Relaxed structures: AlIn3P4

One point defect at a time was put into AlIn3P4: Al-on-P antisite; Al vacancy; P-on-In antisite. The perfect cell has 32 atoms. Its lattice was held, and the atoms relaxed.

A neutral Al-on-P antisite in AlIn3P4 (P-43m), 32-atom cell, spin-polarized, relaxed in PBE (GPAW):
{"group": "R3m", "cell": {"a": 16.495, "c": 10.101}, "sites": [["Al", "3a", 0, 0, 0.2279], ["Al", "3a", 0, 0, 0.9798], ["Al", "9b", 0.001, 0.5005, 0.0012], ["In", "9b", 0.0843, 0.1686, 0.664], ["In", "9b", 0.1686, 0.0843, 0.3413], ["In", "18c", 0.0842, 0.4172, 0.6677], ["P", "9b", 0.0809, 0.1617, 0.9155], ["P", "9b", 0.1671, 0.3342, 0.5715], ["P", "9b", 0.1755, 0.0877, 0.5924], ["P", "18c", 0.0073, 0.254, 0.2548]]}

A neutral Al vacancy in AlIn3P4 (P-43m), 32-atom cell, spin-polarized, relaxed in PBE (GPAW):
{"group": "I-43m", "cell": {"a": 11.663}, "sites": [["Al", "6b", 0, 0, 0.5], ["In", "24g", 0.0026, 0.2479, 0.2479], ["P", "8c", 0.1161, 0.1161, 0.1161], ["P", "24g", 0.1193, 0.1193, 0.6204]]}

A neutral P-on-In antisite in AlIn3P4 (P-43m), 32-atom cell, relaxed in PBE (GPAW):
{"group": "I-42m", "cell": {"a": 11.663, "c": 11.663}, "sites": [["Al", "8i", 0.2494, 0.2494, 0.0008], ["In", "2b", 0, 0, 0.5], ["In", "4c", 0, 0.5, 0], ["In", "16j", 0.0007, 0.2483, 0.2478], ["P", "2a", 0, 0, 0], ["P", "8i", 0.1263, 0.1263, 0.8869], ["P", "8i", 0.1312, 0.1312, 0.3806], ["P", "16j", 0.13, 0.3682, 0.6202]]}
